Relaxed structures: Cd5S3Te2

Biaxial strain was applied to Cd5S3Te2 in the (010) plane. Positive strain is tensile. Indices refer to the conventional cell of the ordered crystal (Imm2). On the cubic axes of the simpler crystal in which S and Te aren't told apart, (010) is of the type {110}. The atoms and the rest of the lattice relaxed, so that the only stress is the imposed one.

Cd5S3Te2 (Imm2), relaxed in PBEsol (VASP):
{"group": "Imm2", "cell": {"a": 4.308, "b": 21.651, "c": 6.042}, "sites": [["Cd", "2a", 0, 0, 0.9761], ["Cd", "4d", 0, 0.1891, 0.0354], ["Cd", "4d", 0, 0.4091, 0.9796], ["S", "2b", 0, 0.5, 0.2475], ["S", "4d", 0, 0.0897, 0.2511], ["Te", "4d", 0, 0.304, 0.2471]]}

Cd5S3Te2 (Imm2), -0.75% biaxial strain in the (010) plane, relaxed in HSE06 (VASP):
{"group": "Imm2", "cell": {"a": 4.316, "b": 22.038, "c": 6.062}, "sites": [["Cd", "2a", 0, 0, 0.021], ["Cd", "4d", 0, 0.1893, 0.9641], ["Cd", "4d", 0, 0.4091, 0.0183], ["S", "2b", 0, 0.5, 0.7537], ["S", "4d", 0, 0.0902, 0.7505], ["Te", "4d", 0, 0.304, 0.7547]]}

Cd5S3Te2 (Imm2), -0.75% biaxial strain in the (010) plane, relaxed in PBEsol (VASP):
{"group": "Imm2", "cell": {"a": 4.275, "b": 21.811, "c": 5.996}, "sites": [["Cd", "2a", 0, 0, 0.9775], ["Cd", "4d", 0, 0.189, 0.0371], ["Cd", "4d", 0, 0.4091, 0.9812], ["S", "2b", 0, 0.5, 0.2463], ["S", "4d", 0, 0.0898, 0.2498], ["Te", "4d", 0, 0.3039, 0.245]]}

Cd5S3Te2 (Imm2), -0.75% biaxial strain in the (010) plane, relaxed in r2SCAN (VASP):
{"group": "Imm2", "cell": {"a": 4.319, "b": 22.023, "c": 6.044}, "sites": [["Cd", "2b", 0, 0.5, 0.0227], ["Cd", "4d", 0, 0.0908, 0.0193], ["Cd", "4d", 0, 0.3107, 0.9625], ["S", "2a", 0, 0, 0.7537], ["S", "4d", 0, 0.4102, 0.7505], ["Te", "4d", 0, 0.1958, 0.7546]]}

Cd5S3Te2 (Imm2), +0.75% biaxial strain in the (010) plane, relaxed in HSE06 (VASP):
{"group": "Imm2", "cell": {"a": 4.381, "b": 21.74, "c": 6.153}, "sites": [["Cd", "2a", 0, 0, 0.0231], ["Cd", "4d", 0, 0.1894, 0.9675], ["Cd", "4d", 0, 0.4091, 0.021], ["S", "2b", 0, 0.5, 0.7518], ["S", "4d", 0, 0.0901, 0.7482], ["Te", "4d", 0, 0.3042, 0.7508]]}

Cd5S3Te2 (Imm2), +0.75% biaxial strain in the (010) plane, relaxed in PBEsol (VASP):
{"group": "Imm2", "cell": {"a": 4.34, "b": 21.499, "c": 6.087}, "sites": [["Cd", "2b", 0, 0.5, 0.975], ["Cd", "4d", 0, 0.0908, 0.9782], ["Cd", "4d", 0, 0.3109, 0.0336], ["S", "2a", 0, 0, 0.2486], ["S", "4d", 0, 0.4103, 0.2524], ["Te", "4d", 0, 0.1958, 0.2491]]}

Cd5S3Te2 (Imm2), +0.75% biaxial strain in the (010) plane, relaxed in r2SCAN (VASP):
{"group": "Imm2", "cell": {"a": 4.384, "b": 21.711, "c": 6.136}, "sites": [["Cd", "2a", 0, 0, 0.975], ["Cd", "4d", 0, 0.1893, 0.0339], ["Cd", "4d", 0, 0.4093, 0.9778], ["S", "2b", 0, 0.5, 0.2485], ["S", "4d", 0, 0.0897, 0.2521], ["Te", "4d", 0, 0.3045, 0.2494]]}

Cd5S3Te2 (Imm2), +1.5% biaxial strain in the (010) plane, relaxed in HSE06 (VASP):
{"group": "Imm2", "cell": {"a": 4.413, "b": 21.602, "c": 6.199}, "sites": [["Cd", "2a", 0, 0, 0.9761], ["Cd", "4d", 0, 0.1895, 0.0309], ["Cd", "4d", 0, 0.4091, 0.9779], ["S", "2b", 0, 0.5, 0.2489], ["S", "4d", 0, 0.0901, 0.2527], ["Te", "4d", 0, 0.3043, 0.251]]}

Cd5S3Te2 (Imm2), +1.5% biaxial strain in the (010) plane, relaxed in PBEsol (VASP):
{"group": "Imm2", "cell": {"a": 4.372, "b": 21.352, "c": 6.132}, "sites": [["Cd", "2b", 0, 0.5, 0.9741], ["Cd", "4d", 0, 0.0908, 0.9769], ["Cd", "4d", 0, 0.3109, 0.0318], ["S", "2a", 0, 0, 0.2495], ["S", "4d", 0, 0.4104, 0.2535], ["Te", "4d", 0, 0.1957, 0.251]]}

Cd5S3Te2 (Imm2), +1.5% biaxial strain in the (010) plane, relaxed in r2SCAN (VASP):
{"group": "Imm2", "cell": {"a": 4.417, "b": 21.566, "c": 6.181}, "sites": [["Cd", "2a", 0, 0, 0.0258], ["Cd", "4d", 0, 0.1894, 0.9678], ["Cd", "4d", 0, 0.4093, 0.0234], ["S", "2b", 0, 0.5, 0.7505], ["S", "4d", 0, 0.0897, 0.7468], ["Te", "4d", 0, 0.3046, 0.7488]]}

Cd5S3Te2 (Imm2), +1.5% biaxial strain in the (010) plane, other dimensions held, relaxed in HSE06 (VASP):
{"group": "Imm2", "cell": {"a": 4.413, "b": 21.886, "c": 6.199}, "sites": [["Cd", "2a", 0, 0, 0.9784], ["Cd", "4d", 0, 0.1894, 0.0312], ["Cd", "4d", 0, 0.4091, 0.9797], ["S", "2b", 0, 0.5, 0.248], ["S", "4d", 0, 0.0904, 0.2516], ["Te", "4d", 0, 0.3042, 0.2493]]}

Cd5S3Te2 (Imm2), +1.5% biaxial strain in the (010) plane, other dimensions held, relaxed in PBEsol (VASP):
{"group": "Imm2", "cell": {"a": 4.372, "b": 21.651, "c": 6.132}, "sites": [["Cd", "2b", 0, 0.5, 0.9767], ["Cd", "4d", 0, 0.0908, 0.9789], ["Cd", "4d", 0, 0.3108, 0.0322], ["S", "2a", 0, 0, 0.2485], ["S", "4d", 0, 0.41, 0.2522], ["Te", "4d", 0, 0.1959, 0.2491]]}

Cd5S3Te2 (Imm2), +1.5% biaxial strain in the (010) plane, other dimensions held, relaxed in r2SCAN (VASP):
{"group": "Imm2", "cell": {"a": 4.417, "b": 21.864, "c": 6.181}, "sites": [["Cd", "2a", 0, 0, 0.0233], ["Cd", "4d", 0, 0.1893, 0.9675], ["Cd", "4d", 0, 0.4093, 0.0214], ["S", "2b", 0, 0.5, 0.7515], ["S", "4d", 0, 0.09, 0.7481], ["Te", "4d", 0, 0.3044, 0.7506]]}
